Crystal record: Al2SnSe (I-42d)

Al2SnSe was built from Al2SnTe (I-42d) by replacing Te by Se.

How was it computed?
r2SCAN: meta-GGA DFT (our DFT code), gave the structure
HSE06: hybrid DFT (VASP), at the r2SCAN geometry
PBEsol: plane-wave DFT (our DFT code), relaxed for itself
PET-OMAD-S: machine-learned potential, relaxed for itself

Computing times, on virtual CPUs of a shared AMD EPYC server
Method | k-points | One run
r2SCAN (our DFT code) | 6×6×6 | 56 s on 1 CPU
PBEsol (our DFT code) | 6×6×6 | 33 s on 1 CPU
r2SCAN+D3(BJ) (our DFT code) | 6×6×6 | 44 s on 1 CPU
mTASK (VASP) | 6×6×6 | not given
HSE06 (VASP) | 3×3×3 | not given
HSE12s (VASP) | 3×3×3 | not given
PET-OMAD-S | n/a | under 1 s on 1 CPU
One run is the wall time to compute the 8-atom cell from scratch, at fixed geometry with those k-points, plus any analysis of its bands, orbitals and charges, which differs between methods.

Where are the atoms?
{"space_group": "I-42d (No. 122)", "abc_angstrom": [5.968, 5.968, 12.09], "angles": [90, 90, 90], "sites": [["Al", "8d", 0.25, 0.2411, 0.375], ["Sn", "4a", 0, 0, 0], ["Se", "4b", 0, 0, 0.5]]}

What does the calculation predict?
Property | Method and value
Band gap (eV) | r2SCAN gives 1.36, HSE06 gives 1.59, PBEsol gives 0.86
Formation energy (eV/atom) | r2SCAN gives −0.298, PBEsol gives −0.200, PET-OMAD-S gives −0.201
Volume per atom (Å³) | r2SCAN gives 26.91, PBEsol gives 26.67, PET-OMAD-S gives 26.63
Mean static permittivity | r2SCAN gives 14.0
Bulk modulus (GPa) | PBEsol gives 51, PET-OMAD-S gives 48
Harmonic-mean electron mass (m_e) | PBEsol gives 0.078
Long-wavelength refractive index | r2SCAN gives 3.34
Shear modulus (GPa) | PBEsol gives 24, PET-OMAD-S gives 22

r2SCAN+D3(BJ) in our DFT code disagrees on the harmonic-mean electron mass, giving 0.355 m_e. mTASK in the program VASP disagrees on the harmonic-mean electron mass, giving 0.349 m_e.

What is known of its stability?
At 0 K, r2SCAN finds no imaginary vibration at the zone centre.